Computed properties of Cu3Ni3Sn2 (Fmmm)

This crystal was derived from Ni3Sn (Pm-3m) by replacing 50% of the Ni by Cu in an ordered pattern.

We optimised the atoms and lattice with plane-wave r2SCAN in our DFT code, keeping the symmetry. For comparison we relaxed it with the hybrid HSE06 (our DFT code), PBEsol (our DFT code) and the machine-learned potential PET-OMat-S.

Computing times, on virtual CPUs of a shared AMD EPYC server
Method | k-points | One run
r2SCAN (our DFT code) | 9×9×9 | 1.8 min on 1 CPU
r2SCAN (VASP) | 9×9×9 | not given
PBEsol (our DFT code) | 9×9×9 | 92 s on 1 CPU
MS2 (VASP) | 9×9×9 | not given
HSE06 (our DFT code) | 7×7×7 | 43 s on 8 CPUs
PET-OMat-S | n/a | under 1 s on 1 CPU
One run is the wall time to compute the 8-atom cell from scratch, at fixed geometry with those k-points, plus any analysis of its bands, orbitals and charges, which differs between methods.

The properties listed below are for a state with no moment on Ni. HSE06 tends to make a metal's bands too wide and its moments too large, so a GGA is often nearer to measurement. The density of states is a broadened average over interpolated bands, and can be 20% or more from the value at the Fermi level itself.

The crystal is orthorhombic (Fmmm). Its primitive cell in extended XYZ format, in Å:
8
Lattice="3.6547 0 3.8543 0 3.7464 3.8543 -3.6547 0 3.8543" pbc="T T T"
Cu 0 1.873 1.927
Cu 0 1.873 5.781
Cu 1.827 0 1.927
Ni -1.827 0 1.927
Ni -1.827 1.873 3.854
Ni 1.827 1.873 3.854
Sn 0 0 0
Sn 0 0 3.854

Property | r2SCAN | HSE06 | PBEsol | PET-OMat-S
Formation energy (eV/atom) | −0.030 | −0.095 | −0.101 | −0.078
Volume per atom (Å³) | 13.19 | 13.35 | 13.04 | 13.59
Bulk modulus (GPa) | n/a | 146 | 163 | 138
Density of states within 0.4 eV of E_F (states/eV per atom) | 0.50 | 0.36 | 0.52 | n/a
Shear modulus (GPa) | n/a | n/a | 54 | 46
Debye temperature from elasticity (K) | n/a | n/a | 338 | 314

It has no band gap in r2SCAN. It has none in HSE06 either. VdW-DF2 in the program VASP disagrees on the volume per atom, giving 15.09 Å³.

At 0 K, r2SCAN finds no imaginary vibration at the zone centre.